Relaxed structures: AlGa3N4

Films of AlGa3N4 with (010) faces were cut to different thicknesses. Each has the bulk's composition, and bare surfaces. Indices refer to the conventional cell of the ordered crystal (Cm). On the hexagonal axes of the simpler crystal in which Ga and Al aren't told apart, (010) is of the type {11-20}. The in-plane lattice was held at the bulk's, and all atoms relaxed.

AlGa3N4 (Cm), relaxed in PBEsol (VASP):
{"group": "Cm", "cell": {"a": 11.65, "b": 3.164, "c": 5.476, "beta": 118.03}, "sites": [["Al", "2a", 0, 0, 0.6668], ["Ga", "2a", 0.0007, 0.5, 0.1678], ["Ga", "2a", 0.2499, 0.5, 0.0822], ["Ga", "2a", 0.2519, 0, 0.586], ["N", "2a", 0.1853, 0, 0.8513], ["N", "2a", 0.1899, 0.5, 0.3571], ["N", "2a", 0.4398, 0.5, 0.279], ["N", "2a", 0.4425, 0, 0.7699]]}

The (010) surface of AlGa3N4 (Cm), 4.7 Å film, relaxed in PBEsol (VASP):
24
Lattice="10.2831 0 0 -0.0007 5.4764 0 0 0 16.1644" pbc="T T F"
N 8.363 0.958 6.448
N 3.284 0.93 6.479
N 0.65 4.525 6.515
N 5.802 4.556 6.482
Al 5.059 0.721 6.682
Ga 10.179 0.738 6.663
Ga 7.617 4.739 6.657
Ga 2.469 4.754 6.657
Ga 2.614 1.83 8.082
N 5.779 1.779 8.082
Ga 7.743 1.846 8.082
N 0.655 1.855 8.082
Al 0.046 3.636 8.082
N 3.232 3.649 8.082
Ga 5.176 3.624 8.082
N 8.415 3.656 8.082
Al 5.059 0.721 9.483
Ga 10.179 0.738 9.501
Ga 7.617 4.739 9.507
Ga 2.469 4.754 9.508
N 0.65 4.525 9.649
N 3.284 0.93 9.685
N 8.363 0.958 9.717
N 5.802 4.556 9.682

The (010) surface of AlGa3N4 (Cm), 6.3 Å film, relaxed in PBEsol (VASP):
32
Lattice="10.2831 0 0 -0.0007 5.4764 0 0 0 17.7466" pbc="T T F"
N 8.358 0.94 6.446
N 3.287 0.918 6.491
N 0.65 4.548 6.532
N 5.803 4.571 6.501
Al 5.051 0.719 6.742
Ga 10.166 0.744 6.708
Ga 7.614 4.734 6.709
Ga 2.462 4.756 6.712
Ga 2.59 1.84 8.006
Ga 7.72 1.846 8.007
Al 0.023 3.632 8.02
Ga 5.158 3.621 8.021
N 5.766 1.782 8.09
N 0.643 1.854 8.068
N 3.22 3.655 8.082
N 8.403 3.651 8.071
Ga 0.017 0.883 9.726
N 3.262 0.913 9.676
Al 5.165 0.894 9.726
N 8.361 0.917 9.664
N 0.624 4.52 9.657
Ga 2.578 4.584 9.74
N 5.784 4.592 9.678
Ga 7.731 4.578 9.741
Ga 2.473 1.995 11.038
Ga 7.604 2.018 11.035
Ga 5.024 3.483 11.038
Al 10.192 3.457 11.005
N 0.661 1.833 11.245
N 5.792 1.809 11.214
N 3.216 3.678 11.301
N 8.428 3.656 11.255

The (010) surface of AlGa3N4 (Cm), 7.9 Å film, relaxed in PBEsol (VASP):
40
Lattice="10.2831 0 0 -0.0007 5.4764 0 0 0 19.3288" pbc="T T F"
N 8.353 0.946 6.448
N 3.281 0.921 6.484
N 0.644 4.546 6.54
N 5.798 4.571 6.493
Al 5.047 0.722 6.724
Ga 10.16 0.744 6.703
Ga 7.608 4.738 6.692
Ga 2.457 4.759 6.692
Ga 2.594 1.828 8.028
Ga 7.718 1.839 8.03
Al 0.024 3.641 8.049
Ga 5.157 3.631 8.036
N 5.763 1.788 8.082
N 0.642 1.861 8.068
N 3.217 3.646 8.063
N 8.401 3.647 8.064
Ga 0.012 0.901 9.664
N 3.241 0.923 9.664
Al 5.153 0.898 9.664
N 8.343 0.934 9.664
N 0.602 4.509 9.664
Ga 2.568 4.569 9.664
N 5.768 4.572 9.664
Ga 7.723 4.567 9.664
N 5.763 1.788 11.247
Ga 2.594 1.828 11.301
Ga 7.718 1.839 11.299
N 0.642 1.861 11.261
Al 0.024 3.641 11.28
N 3.217 3.646 11.265
Ga 5.157 3.631 11.293
N 8.401 3.647 11.265
Al 5.047 0.722 12.605
Ga 10.16 0.744 12.626
Ga 7.608 4.738 12.636
Ga 2.457 4.759 12.637
N 3.281 0.921 12.845
N 0.644 4.546 12.788
N 5.798 4.571 12.835
N 8.353 0.946 12.881
